Relaxed structures: NbTi5C6

One point defect at a time was put into NbTi5C6: C vacancy (site 1 of 3); C vacancy (site 2 of 3); O interstitial. The perfect cell has 48 atoms. Its lattice was held, and the atoms relaxed.

NbTi5C6 (P-3m1), relaxed in PBEsol:
{"group": "P-3m1", "cell": {"a": 3.06, "c": 14.942}, "sites": [["C", "2c", 0, 0, 0.2479], ["C", "2d", "1/3", "2/3", 0.0826], ["C", "2d", "1/3", "2/3", 0.5869], ["Nb", "1b", 0, 0, 0.5], ["Ti", "1a", 0, 0, 0], ["Ti", "2d", "1/3", "2/3", 0.3292], ["Ti", "2d", "1/3", "2/3", 0.8355]]}

A neutral C vacancy (site 1 of 3) in NbTi5C6 (P-3m1), 48-atom cell, relaxed in r2SCAN:
{"group": "P3m1", "cell": {"a": 6.166, "c": 15.067}, "sites": [["C", "1a", 0, 0, 0.5867], ["C", "1b", "1/3", "2/3", 0.4128], ["C", "1b", "1/3", "2/3", 0.9191], ["C", "1c", "2/3", "1/3", 0.2463], ["C", "1c", "2/3", "1/3", 0.7526], ["C", "3d", 0.0001, 0.5, 0.0827], ["C", "3d", 0.1653, 0.3306, 0.247], ["C", "3d", 0.1671, 0.3342, 0.752], ["C", "3d", 0.3306, 0.1653, 0.9185], ["C", "3d", 0.334, 0.167, 0.4133], ["C", "3d", 0.5001, 0.0003, 0.5864], ["Nb", "1c", "2/3", "1/3", 0.5], ["Nb", "3d", 0.1666, 0.3332, 0.4996], ["Ti", "1a", 0, 0, 0.3275], ["Ti", "1a", 0, 0, 0.8369], ["Ti", "1b", "1/3", "2/3", 0.1635], ["Ti", "1b", "1/3", "2/3", 0.6713], ["Ti", "1c", "2/3", "1/3", 0.0012], ["Ti", "3d", 0.0027, 0.5013, 0.331], ["Ti", "3d", 0.1725, 0.345, 0.9967], ["Ti", "3d", 0.3322, 0.1661, 0.6705], ["Ti", "3d", 0.3453, 0.1726, 0.1684], ["Ti", "3d", 0.5013, 0.0027, 0.8337]]}

A neutral C vacancy (site 1 of 3) in NbTi5C6 (P-3m1), 48-atom cell, relaxed in PBEsol:
{"group": "P3m1", "cell": {"a": 6.119, "c": 14.942}, "sites": [["C", "1a", 0, 0, 0.2465], ["C", "1a", 0, 0, 0.7525], ["C", "1b", "1/3", "2/3", 0.587], ["C", "1c", "2/3", "1/3", 0.4127], ["C", "1c", "2/3", "1/3", 0.9188], ["C", "3d", 0.0023, 0.5012, 0.2468], ["C", "3d", 0.1664, 0.3328, 0.413], ["C", "3d", 0.1678, 0.3357, 0.9185], ["C", "3d", 0.3332, 0.1666, 0.5868], ["C", "3d", 0.3334, 0.1667, 0.0827], ["C", "3d", 0.5003, 0.0006, 0.7522], ["Nb", "1a", 0, 0, 0.4999], ["Nb", "3d", 0.0001, 0.5, 0.4996], ["Ti", "1a", 0, 0, 0.001], ["Ti", "1b", "1/3", "2/3", 0.3277], ["Ti", "1b", "1/3", "2/3", 0.8368], ["Ti", "1c", "2/3", "1/3", 0.1637], ["Ti", "1c", "2/3", "1/3", 0.6712], ["Ti", "3d", 0.161, 0.322, 0.1681], ["Ti", "3d", 0.1671, 0.3341, 0.6706], ["Ti", "3d", 0.331, 0.1655, 0.834], ["Ti", "3d", 0.3356, 0.1678, 0.3307], ["Ti", "3d", 0.5055, 0.011, 0.9969]]}

A neutral C vacancy (site 2 of 3) in NbTi5C6 (P-3m1), 48-atom cell, relaxed in r2SCAN:
{"group": "P3m1", "cell": {"a": 6.166, "c": 15.067}, "sites": [["C", "1a", 0, 0, 0.2478], ["C", "1b", "1/3", "2/3", 0.0818], ["C", "1b", "1/3", "2/3", 0.5884], ["C", "1c", "2/3", "1/3", 0.4129], ["C", "1c", "2/3", "1/3", 0.9156], ["C", "3d", 0.0006, 0.5003, 0.2481], ["C", "3d", 0.1653, 0.3306, 0.9161], ["C", "3d", 0.1666, 0.3331, 0.4135], ["C", "3d", 0.331, 0.1655, 0.5876], ["C", "3d", 0.3344, 0.1672, 0.0825], ["C", "3d", 0.5, 0, 0.752], ["Nb", "1a", 0, 0, 0.5024], ["Nb", "3d", 0.5004, 0.0009, 0.4995], ["Ti", "1a", 0, 0, 0.9982], ["Ti", "1b", "1/3", "2/3", 0.3285], ["Ti", "1b", "1/3", "2/3", 0.8342], ["Ti", "1c", "2/3", "1/3", 0.164], ["Ti", "1c", "2/3", "1/3", 0.6722], ["Ti", "3d", 0.0026, 0.5013, 0.0014], ["Ti", "3d", 0.166, 0.3321, 0.1649], ["Ti", "3d", 0.1729, 0.3459, 0.667], ["Ti", "3d", 0.3338, 0.1669, 0.3296], ["Ti", "3d", 0.345, 0.1725, 0.8382]]}

A neutral C vacancy (site 2 of 3) in NbTi5C6 (P-3m1), 48-atom cell, relaxed in PBEsol:
{"group": "P3m1", "cell": {"a": 6.119, "c": 14.942}, "sites": [["C", "1a", 0, 0, 0.2477], ["C", "1b", "1/3", "2/3", 0.0821], ["C", "1b", "1/3", "2/3", 0.5885], ["C", "1c", "2/3", "1/3", 0.4126], ["C", "1c", "2/3", "1/3", 0.9161], ["C", "3d", 0.0001, 0.5, 0.7522], ["C", "3d", 0.0004, 0.5002, 0.2479], ["C", "3d", 0.1655, 0.3309, 0.9162], ["C", "3d", 0.1666, 0.3331, 0.4131], ["C", "3d", 0.3314, 0.1657, 0.5879], ["C", "3d", 0.3341, 0.167, 0.0824], ["Nb", "1a", 0, 0, 0.5021], ["Nb", "3d", 0.5004, 0.0007, 0.4997], ["Ti", "1a", 0, 0, 0.9984], ["Ti", "1b", "1/3", "2/3", 0.3286], ["Ti", "1b", "1/3", "2/3", 0.8344], ["Ti", "1c", "2/3", "1/3", 0.164], ["Ti", "1c", "2/3", "1/3", 0.672], ["Ti", "3d", 0.0023, 0.5011, 0.0012], ["Ti", "3d", 0.1662, 0.3323, 0.1647], ["Ti", "3d", 0.1726, 0.3452, 0.6674], ["Ti", "3d", 0.3338, 0.1669, 0.3295], ["Ti", "3d", 0.3444, 0.1722, 0.8381]]}

A neutral O interstitial in NbTi5C6 (P-3m1), 48-atom cell, relaxed in r2SCAN:
49
Lattice="6.1657 0 0 -3.0828 5.3396 0 0 0 15.0673" pbc="T T T"
Ti 1.541 2.668 0.007
Ti 4.624 2.661 0.024
Ti 0.005 5.335 0.018
Ti 3.078 5.335 0.018
C 1.541 0.878 1.245
C 4.624 0.88 1.238
C -0.001 3.548 1.241
C 3.083 3.548 1.241
Ti 0.002 1.768 2.463
Ti 3.081 1.768 2.463
Ti -1.541 4.439 2.465
Ti 1.541 4.436 2.458
C 1.541 2.646 3.703
C 4.624 2.647 3.701
C 0 5.317 3.707
C 3.083 5.317 3.707
Ti 1.541 0.879 4.916
Ti 4.624 0.859 4.901
Ti 0.017 3.537 4.908
Ti 3.066 3.537 4.908
C 0.001 1.748 6.17
C 3.081 1.748 6.17
C -1.541 4.392 6.157
C 1.541 4.409 6.179
Nb 4.624 2.632 7.349
Nb 1.541 2.631 7.548
Nb -0.021 5.258 7.454
Nb 3.103 5.258 7.454
C 4.624 0.669 8.716
C 0.057 3.588 8.795
C 3.025 3.588 8.795
C 1.541 0.859 8.852
O 4.624 1.895 9.231
Ti 1.541 4.382 10.115
Ti -1.541 4.461 10.123
Ti 0.114 1.756 10.225
Ti 2.969 1.756 10.225
C -3.08 5.334 11.34
C -0.003 5.334 11.34
C 1.541 2.669 11.374
C -1.541 2.692 11.451
Ti 4.624 0.901 12.615
Ti -0.015 3.563 12.636
Ti 3.098 3.563 12.636
Ti 1.541 0.866 12.667
C 0.004 1.773 13.843
C 3.079 1.773 13.843
C 1.541 4.447 13.841
C -1.541 4.453 13.846

A neutral O interstitial in NbTi5C6 (P-3m1), 48-atom cell, relaxed in PBEsol:
49
Lattice="6.1193 0 0 -3.0596 5.2995 0 0 0 14.9423" pbc="T T T"
Ti 1.53 2.642 0.008
Ti 4.589 2.638 0.022
Ti 0.004 5.291 0.017
Ti 3.056 5.291 0.017
C 1.53 0.87 1.233
C 4.589 0.87 1.228
C 0 3.519 1.229
C 3.06 3.519 1.229
Ti 0.001 1.754 2.442
Ti 3.058 1.754 2.442
Ti -1.53 4.403 2.444
Ti 1.53 4.402 2.437
C 1.53 2.627 3.667
C 4.589 2.629 3.666
C 0 5.279 3.671
C 3.059 5.279 3.671
Ti 1.53 0.872 4.872
Ti 4.589 0.854 4.863
Ti 0.017 3.513 4.865
Ti 3.043 3.513 4.865
C 0.004 1.738 6.109
C 3.056 1.738 6.109
C -1.53 4.371 6.094
C 1.53 4.381 6.122
Nb 4.589 2.627 7.282
Nb -0.022 5.23 7.392
Nb 3.082 5.23 7.392
Nb 1.53 2.618 7.477
C 4.589 0.676 8.673
C 0.055 3.563 8.727
C 3.005 3.563 8.727
C 1.53 0.849 8.78
O 4.589 1.913 9.154
Ti 1.53 4.346 10.041
Ti -1.53 4.424 10.042
Ti 0.114 1.736 10.136
Ti 2.946 1.736 10.136
C 1.53 2.644 11.293
C -0.005 5.284 11.255
C 3.065 5.284 11.255
C -1.53 2.663 11.356
Ti 4.589 0.888 12.511
Ti -0.013 3.529 12.532
Ti 3.072 3.529 12.532
Ti 1.53 0.855 12.559
C 0.002 1.755 13.731
C 3.058 1.755 13.731
C -1.53 4.412 13.736
C 1.53 4.41 13.729
